Relaxed structures: Sr3MoO6

In Sr3MoO6, every O atom was replaced by S or Se. Each began in the structure of Sr3MoO6, and the atoms and the lattice relaxed within its symmetry.

Sr3MoO6 (P21/c), relaxed in r2SCAN (VASP):
{"group": "P2_1/c", "cell": {"a": 5.822, "b": 6.078, "c": 10.173, "beta": 124.84}, "sites": [["Mo", "2d", 0.5, 0, 0.5], ["O", "4e", 0.1806, 0.546, 0.7829], ["O", "4e", 0.276, 0.1729, 0.5452], ["O", "4e", 0.3984, 0.7369, 0.5643], ["Sr", "2a", 0, 0, 0], ["Sr", "4e", 0.2602, 0.5532, 0.2457]]}

Sr3MoO6 (P21/c), relaxed in PBEsol (VASP):
{"group": "P2_1/c", "cell": {"a": 5.781, "b": 6.051, "c": 10.109, "beta": 124.81}, "sites": [["Mo", "2d", 0.5, 0, 0.5], ["O", "4e", 0.1779, 0.5478, 0.7824], ["O", "4e", 0.2754, 0.1734, 0.5458], ["O", "4e", 0.4, 0.7365, 0.5663], ["Sr", "2a", 0, 0, 0], ["Sr", "4e", 0.2604, 0.554, 0.245]]}

Sr3MoS6 (P21/c), unstable to distortion according to a learned potential, relaxed in PBEsol (VASP):
{"group": "P2_1/c", "cell": {"a": 6.687, "b": 7.317, "c": 11.664, "beta": 121.91}, "sites": [["Mo", "2d", 0.5, 0, 0.5], ["S", "4e", 0.1614, 0.528, 0.7785], ["S", "4e", 0.2683, 0.1659, 0.5629], ["S", "4e", 0.4051, 0.7138, 0.5632], ["Sr", "2a", 0, 0, 0], ["Sr", "4e", 0.2962, 0.5968, 0.2599]]}

Sr3MoSe6 (P21/c), unstable to distortion according to a learned potential, relaxed in PBEsol (VASP):
{"group": "P2_1/c", "cell": {"a": 6.738, "b": 7.715, "c": 11.964, "beta": 119.54}, "sites": [["Mo", "2d", 0.5, 0, 0.5], ["Se", "4e", 0.1599, 0.521, 0.7786], ["Se", "4e", 0.2444, 0.1542, 0.566], ["Se", "4e", 0.4132, 0.7053, 0.5611], ["Sr", "2a", 0, 0, 0], ["Sr", "4e", 0.3173, 0.613, 0.267]]}
